Relaxed structures: ZrO2

Biaxial strain was applied to ZrO2 in the (010) plane. Positive strain is tensile. The atoms and the rest of the lattice relaxed, so that the only stress is the imposed one.

ZrO2 (Pca21), -1% biaxial strain in the (010) plane, relaxed in r2SCAN:
{"group": "Pca2_1", "cell": {"a": 5.234, "b": 5.108, "c": 5.046}, "sites": [["O", "4a", 0.1319, 0.4292, 0.3606], ["O", "4a", 0.2326, 0.9628, 0.7503], ["Zr", "4a", 0.0299, 0.2336, 0.998]]}

ZrO2 (Pca21), -1% biaxial strain in the (010) plane, relaxed in PBEsol:
{"group": "Pca2_1", "cell": {"a": 5.204, "b": 5.087, "c": 5.02}, "sites": [["O", "4a", 0.1304, 0.4271, 0.3621], ["O", "4a", 0.2347, 0.9615, 0.7502], ["Zr", "4a", 0.0307, 0.233, 0.9966]]}

ZrO2 (Pca21), -0.5% biaxial strain in the (010) plane, relaxed in r2SCAN:
{"group": "Pca2_1", "cell": {"a": 5.261, "b": 5.09, "c": 5.072}, "sites": [["O", "4a", 0.1331, 0.4308, 0.3593], ["O", "4a", 0.2311, 0.9632, 0.7507], ["Zr", "4a", 0.0302, 0.2335, 0.9989]]}

ZrO2 (Pca21), -0.5% biaxial strain in the (010) plane, relaxed in PBEsol:
{"group": "Pca2_1", "cell": {"a": 5.23, "b": 5.069, "c": 5.045}, "sites": [["O", "4a", 0.1317, 0.4286, 0.3608], ["O", "4a", 0.2335, 0.9616, 0.7506], ["Zr", "4a", 0.031, 0.2329, 0.9975]]}

ZrO2 (Pca21), +0.5% biaxial strain in the (010) plane, relaxed in r2SCAN:
{"group": "Pca2_1", "cell": {"a": 5.313, "b": 5.055, "c": 5.123}, "sites": [["O", "4a", 0.1348, 0.4336, 0.3573], ["O", "4a", 0.2276, 0.9642, 0.751], ["Zr", "4a", 0.031, 0.2336, 0.0006]]}

ZrO2 (Pca21), +0.5% biaxial strain in the (010) plane, relaxed in PBEsol:
{"group": "Pca2_1", "cell": {"a": 5.283, "b": 5.031, "c": 5.096}, "sites": [["O", "4a", 0.1335, 0.431, 0.359], ["O", "4a", 0.2308, 0.962, 0.751], ["Zr", "4a", 0.0318, 0.2327, 0.9989]]}

ZrO2 (Pca21), +1% biaxial strain in the (010) plane, relaxed in r2SCAN:
{"group": "Pca2_1", "cell": {"a": 5.34, "b": 5.039, "c": 5.148}, "sites": [["O", "4a", 0.1355, 0.435, 0.3564], ["O", "4a", 0.2256, 0.965, 0.751], ["Zr", "4a", 0.0314, 0.2336, 0.0015]]}

ZrO2 (Pca21), +1% biaxial strain in the (010) plane, relaxed in PBEsol:
{"group": "Pca2_1", "cell": {"a": 5.309, "b": 5.014, "c": 5.121}, "sites": [["O", "4a", 0.1343, 0.4323, 0.3581], ["O", "4a", 0.2291, 0.9625, 0.7511], ["Zr", "4a", 0.0322, 0.2326, 0.9997]]}

ZrO2 (Pca21), +1% biaxial strain in the (010) plane, other dimensions held, relaxed in r2SCAN:
{"group": "Pca2_1", "cell": {"a": 5.34, "b": 5.073, "c": 5.148}, "sites": [["O", "4a", 0.1366, 0.4367, 0.3545], ["O", "4a", 0.2239, 0.9668, 0.752], ["Zr", "4a", 0.0308, 0.2343, 0.0024]]}

ZrO2 (Pca21), +1% biaxial strain in the (010) plane, other dimensions held, relaxed in PBEsol:
{"group": "Pca2_1", "cell": {"a": 5.309, "b": 5.05, "c": 5.121}, "sites": [["O", "4a", 0.1355, 0.4341, 0.3561], ["O", "4a", 0.2275, 0.9644, 0.7522], ["Zr", "4a", 0.0316, 0.2334, 0.0006]]}
